Relaxed structures: Ti2Co2Cu2GaAl

In Ti2Co2Cu2GaAl, a fraction x of the Al atoms was replaced by In. Every composition used one cell of 16 atoms with 2 of these sites, and the atoms and the lattice relaxed.

Ti2Co2Cu2GaAl (P-4m2), relaxed in SOGGA (VASP):
{"group": "P-4m2", "cell": {"a": 4.125, "c": 5.849}, "sites": [["Al", "1d", 0, 0, 0.5], ["Co", "2g", 0, 0.5, 0.7473], ["Cu", "2g", 0, 0.5, 0.2506], ["Ga", "1b", 0.5, 0.5, 0], ["Ti", "1a", 0, 0, 0], ["Ti", "1c", 0.5, 0.5, 0.5]]}

Ti4Co4Cu4Ga2AlIn (I-42m), relaxed in PBEsol (GPAW):
{"group": "I-42m", "cell": {"a": 5.914, "c": 11.832}, "sites": [["Al", "2b", 0, 0, 0.5], ["Co", "8i", 0.2372, 0.2372, 0.3724], ["Cu", "8i", 0.2381, 0.2381, 0.6278], ["Ga", "4d", 0, 0.5, 0.25], ["In", "2a", 0, 0, 0], ["Ti", "4c", 0, 0.5, 0], ["Ti", "4e", 0, 0, 0.2457]]}

Ti4Co4Cu4Ga2AlIn (I-42m), relaxed in SOGGA (VASP):
{"group": "I-42m", "cell": {"a": 5.89, "c": 11.798}, "sites": [["Al", "2b", 0, 0, 0.5], ["Co", "8i", 0.2373, 0.2373, 0.372], ["Cu", "8i", 0.2383, 0.2383, 0.6284], ["Ga", "4d", 0, 0.5, 0.25], ["In", "2a", 0, 0, 0], ["Ti", "4c", 0, 0.5, 0], ["Ti", "4e", 0, 0, 0.2457]]}

Ti2Co2Cu2GaIn (P-4m2), relaxed in r2SCAN (VASP):
{"group": "P-4m2", "cell": {"a": 4.207, "c": 6.085}, "sites": [["Co", "2g", 0, 0.5, 0.7676], ["Cu", "2g", 0, 0.5, 0.2325], ["Ga", "1b", 0.5, 0.5, 0], ["In", "1d", 0, 0, 0.5], ["Ti", "1a", 0, 0, 0], ["Ti", "1c", 0.5, 0.5, 0.5]]}

Ti2Co2Cu2GaIn (P-4m2), relaxed in PBEsol (GPAW):
{"group": "P-4m2", "cell": {"a": 4.192, "c": 6.046}, "sites": [["Co", "2g", 0, 0.5, 0.7664], ["Cu", "2g", 0, 0.5, 0.2341], ["Ga", "1b", 0.5, 0.5, 0], ["In", "1d", 0, 0, 0.5], ["Ti", "1a", 0, 0, 0], ["Ti", "1c", 0.5, 0.5, 0.5]]}

Ti2Co2Cu2GaIn (P-4m2), relaxed in SOGGA (VASP):
{"group": "P-4m2", "cell": {"a": 4.176, "c": 6.03}, "sites": [["Co", "2g", 0, 0.5, 0.7674], ["Cu", "2g", 0, 0.5, 0.2331], ["Ga", "1b", 0.5, 0.5, 0], ["In", "1d", 0, 0, 0.5], ["Ti", "1a", 0, 0, 0], ["Ti", "1c", 0.5, 0.5, 0.5]]}
